Relaxed structures: Ge5Si9

In Ge5Si9, every Ge atom was replaced by C or Sn. Each began in the structure of Ge5Si9, and the atoms and the lattice relaxed within its symmetry.

C5Si9 (R3m), relaxed in PBEsol (Quantum ESPRESSO):
{"group": "R3m", "cell": {"a": 3.145, "c": 59.892}, "sites": [["C", "3a", 0, 0, 0.3886], ["C", "3a", 0, 0, 0.5341], ["C", "3a", 0, 0, 0.6803], ["C", "3a", 0, 0, 0.8258], ["C", "3a", 0, 0, 0.9277], ["Si", "3a", 0, 0, 0.0652], ["Si", "3a", 0, 0, 0.1046], ["Si", "3a", 0, 0, 0.2111], ["Si", "3a", 0, 0, 0.2508], ["Si", "3a", 0, 0, 0.3569], ["Si", "3a", 0, 0, 0.5026], ["Si", "3a", 0, 0, 0.6488], ["Si", "3a", 0, 0, 0.7944], ["Si", "3a", 0, 0, 0.9593]]}

Sn5Si9 (R3m), relaxed in PBEsol (Quantum ESPRESSO):
{"group": "R3m", "cell": {"a": 4.123, "c": 70.88}, "sites": [["Si", "3a", 0, 0, 0.0348], ["Si", "3a", 0, 0, 0.2167], ["Si", "3a", 0, 0, 0.3586], ["Si", "3a", 0, 0, 0.5003], ["Si", "3a", 0, 0, 0.6422], ["Si", "3a", 0, 0, 0.7512], ["Si", "3a", 0, 0, 0.7841], ["Si", "3a", 0, 0, 0.893], ["Si", "3a", 0, 0, 0.9261], ["Sn", "3a", 0, 0, 0.0715], ["Sn", "3a", 0, 0, 0.18], ["Sn", "3a", 0, 0, 0.3219], ["Sn", "3a", 0, 0, 0.4639], ["Sn", "3a", 0, 0, 0.6058]]}

Sn5Si9 (R3m), held on the lattice of Ge5Si9, relaxed in PBEsol (Quantum ESPRESSO):
{"group": "R3m", "cell": {"a": 3.895, "c": 66.712}, "sites": [["Si", "3a", 0, 0, 0.0743], ["Si", "3a", 0, 0, 0.1077], ["Si", "3a", 0, 0, 0.2161], ["Si", "3a", 0, 0, 0.2492], ["Si", "3a", 0, 0, 0.3578], ["Si", "3a", 0, 0, 0.4994], ["Si", "3a", 0, 0, 0.6409], ["Si", "3a", 0, 0, 0.7824], ["Si", "3a", 0, 0, 0.9662], ["Sn", "3a", 0, 0, 0.3942], ["Sn", "3a", 0, 0, 0.5358], ["Sn", "3a", 0, 0, 0.6776], ["Sn", "3a", 0, 0, 0.8191], ["Sn", "3a", 0, 0, 0.9295]]}
